Relaxed structures: Hf3Rh2NiGa3

Films of Hf3Rh2NiGa3 with (10-10) faces were cut to different thicknesses. Each has the bulk's composition, and bare surfaces. Indices refer to the conventional cell of the ordered crystal (P-62m). The in-plane lattice was held at the bulk's, and all atoms relaxed.

Hf3Rh2NiGa3 (P-62m), relaxed in PBEsol:
{"group": "P-62m", "cell": {"a": 7.082, "c": 3.29}, "sites": [["Ga", "3f", 0, 0.7412, 0], ["Hf", "3g", 0, 0.3946, 0.5], ["Ni", "1b", 0, 0, 0.5], ["Rh", "2c", "1/3", "2/3", 0]]}

Hf3Rh2NiGa3 (P-62m), relaxed in r2SCAN+rVV10:
{"group": "P-62m", "cell": {"a": 7.115, "c": 3.278}, "sites": [["Ga", "3g", 0, 0.7411, 0.5], ["Hf", "3f", 0, 0.3944, 0], ["Ni", "1a", 0, 0, 0], ["Rh", "2d", "1/3", "2/3", 0.5]]}

The (10-10) surface of Hf3Rh2NiGa3 (P-62m), 6.1 Å film, relaxed in r2SCAN:
9
Lattice="7.1338 0 0 0 3.2935 0 0 0 17.8392" pbc="T T F"
Hf 4.981 0 6.679
Rh 7.065 1.647 6.949
Ga 2.613 1.647 7.205
Hf 0.806 0 8.92
Ni 3.653 0 8.92
Ga 5.459 1.647 8.92
Ga 2.613 1.647 10.635
Rh 7.065 1.647 10.89
Hf 4.981 0 11.16

The (10-10) surface of Hf3Rh2NiGa3 (P-62m), 6.1 Å film, relaxed in PBEsol:
9
Lattice="7.0823 0 0 0 3.2899 0 0 0 17.8392" pbc="T T F"
Hf 4.969 0 6.689
Rh 7.026 1.645 6.958
Ga 2.587 1.645 7.218
Hf 0.77 0 8.92
Ni 3.612 0 8.92
Ga 5.406 1.645 8.92
Ga 2.587 1.645 10.622
Rh 7.026 1.645 10.881
Hf 4.969 0 11.151

The (10-10) surface of Hf3Rh2NiGa3 (P-62m), 6.1 Å film, relaxed in r2SCAN+rVV10:
9
Lattice="7.1144 0 0 0 3.2791 0 0 0 17.8392" pbc="T T F"
Hf 4.967 0 6.679
Rh 7.052 1.64 6.95
Ga 2.604 1.64 7.202
Hf 0.802 0 8.92
Ni 3.637 0 8.92
Ga 5.443 1.64 8.92
Ga 2.604 1.64 10.637
Rh 7.052 1.64 10.889
Hf 4.967 0 11.161

The (10-10) surface of Hf3Rh2NiGa3 (P-62m), 12.3 Å film, relaxed in r2SCAN:
18
Lattice="7.1338 0 0 0 3.2935 0 0 0 23.9728" pbc="T T F"
Hf 4.948 0 6.718
Rh 7.03 1.647 6.903
Ga 2.591 1.647 7.12
Hf 0.788 0 8.831
Ni 3.599 0 8.916
Ga 5.432 1.647 8.983
Ga 2.675 1.647 10.502
Rh 0.036 1.647 10.917
Hf 5.002 0 11.376
Hf 1.435 0 12.597
Rh 3.603 1.647 13.056
Ga 6.242 1.647 13.471
Ga 1.865 1.647 14.99
Ni 0.032 0 15.056
Hf 4.355 0 15.142
Ga 6.158 1.647 16.852
Rh 3.463 1.647 17.07
Hf 1.381 0 17.255

The (10-10) surface of Hf3Rh2NiGa3 (P-62m), 12.3 Å film, relaxed in PBEsol:
18
Lattice="7.0823 0 0 0 3.2899 0 0 0 23.9728" pbc="T T F"
Hf 4.929 0 6.748
Rh 6.993 1.645 6.937
Ga 2.571 1.645 7.151
Hf 0.771 0 8.851
Ni 3.566 0 8.933
Ga 5.39 1.645 9.001
Ga 2.652 1.645 10.512
Rh 0.033 1.645 10.931
Hf 4.965 0 11.378
Hf 1.423 0 12.595
Rh 3.575 1.645 13.042
Ga 6.193 1.645 13.461
Ni 0.024 0 15.04
Ga 1.849 1.645 14.971
Hf 4.312 0 15.122
Ga 6.112 1.645 16.822
Rh 3.452 1.645 17.035
Hf 1.388 0 17.224

The (10-10) surface of Hf3Rh2NiGa3 (P-62m), 12.3 Å film, relaxed in r2SCAN+rVV10:
18
Lattice="7.1144 0 0 0 3.2791 0 0 0 23.9728" pbc="T T F"
Hf 4.937 0 6.722
Rh 7.016 1.64 6.911
Ga 2.583 1.64 7.131
Hf 0.787 0 8.841
Ni 3.588 0 8.922
Ga 5.418 1.64 8.986
Ga 2.665 1.64 10.507
Rh 0.035 1.64 10.921
Hf 4.986 0 11.373
Hf 1.428 0 12.6
Rh 3.592 1.64 13.052
Ga 6.222 1.64 13.465
Ga 1.861 1.64 14.987
Ni 0.03 0 15.051
Hf 4.344 0 15.132
Ga 6.14 1.64 16.842
Rh 3.459 1.64 17.061
Hf 1.38 0 17.251

The (10-10) surface of Hf3Rh2NiGa3 (P-62m), 18.4 Å film, relaxed in r2SCAN:
27
Lattice="7.1338 0 0 0 3.2935 0 0 0 30.1063" pbc="T T F"
Hf 4.938 0 6.696
Rh 7.019 1.647 6.881
Ga 2.576 1.647 7.089
Hf 0.776 0 8.817
Ni 3.592 0 8.897
Ga 5.428 1.647 8.96
Ga 2.65 1.647 10.477
Rh 0.026 1.647 10.903
Hf 4.989 0 11.348
Hf 1.43 0 12.612
Rh 3.589 1.647 12.998
Ga 6.246 1.647 13.451
Ni 0.016 0 15.053
Hf 4.345 0 15.053
Ga 1.859 1.647 15.053
Ga 6.246 1.647 16.656
Rh 3.589 1.647 17.108
Hf 1.43 0 17.494
Hf 4.989 0 18.758
Rh 0.026 1.647 19.203
Ga 2.65 1.647 19.63
Ga 5.428 1.647 21.146
Ni 3.592 0 21.21
Hf 0.776 0 21.289
Ga 2.576 1.647 23.017
Rh 7.019 1.647 23.225
Hf 4.938 0 23.41

The (10-10) surface of Hf3Rh2NiGa3 (P-62m), 18.4 Å film, relaxed in PBEsol:
27
Lattice="7.0823 0 0 0 3.2899 0 0 0 30.1063" pbc="T T F"
Hf 4.917 0 6.748
Rh 6.981 1.645 6.936
Ga 2.556 1.645 7.141
Hf 0.759 0 8.859
Ni 3.559 0 8.936
Ga 5.387 1.645 9.001
Ga 2.628 1.645 10.508
Rh 0.024 1.645 10.938
Hf 4.951 0 11.371
Hf 1.42 0 12.629
Rh 3.564 1.645 13.013
Ga 6.2 1.645 13.46
Ni 0.017 0 15.053
Hf 4.315 0 15.053
Ga 1.847 1.645 15.053
Ga 6.2 1.645 16.646
Rh 3.564 1.645 17.093
Hf 1.42 0 17.478
Hf 4.951 0 18.735
Rh 0.024 1.645 19.168
Ga 2.628 1.645 19.598
Ga 5.387 1.645 21.106
Hf 0.759 0 21.247
Ni 3.559 0 21.171
Ga 2.556 1.645 22.965
Rh 6.981 1.645 23.17
Hf 4.917 0 23.358

The (10-10) surface of Hf3Rh2NiGa3 (P-62m), 18.4 Å film, relaxed in r2SCAN+rVV10:
27
Lattice="7.1144 0 0 0 3.2791 0 0 0 30.1063" pbc="T T F"
Hf 4.928 0 6.708
Rh 7.007 1.64 6.897
Ga 2.57 1.64 7.111
Hf 0.775 0 8.835
Ni 3.582 0 8.91
Ga 5.414 1.64 8.972
Ga 2.642 1.64 10.49
Rh 0.024 1.64 10.915
Hf 4.972 0 11.354
Hf 1.423 0 12.622
Rh 3.578 1.64 13.004
Ga 6.226 1.64 13.454
Ni 0.015 0 15.053
Hf 4.335 0 15.053
Ga 1.855 1.64 15.053
Ga 6.226 1.64 16.653
Rh 3.578 1.64 17.102
Hf 1.423 0 17.484
Hf 4.972 0 18.752
Rh 0.024 1.64 19.191
Ga 2.642 1.64 19.617
Ga 5.414 1.64 21.135
Ni 3.582 0 21.196
Hf 0.775 0 21.271
Ga 2.57 1.64 22.995
Rh 7.007 1.64 23.209
Hf 4.928 0 23.399
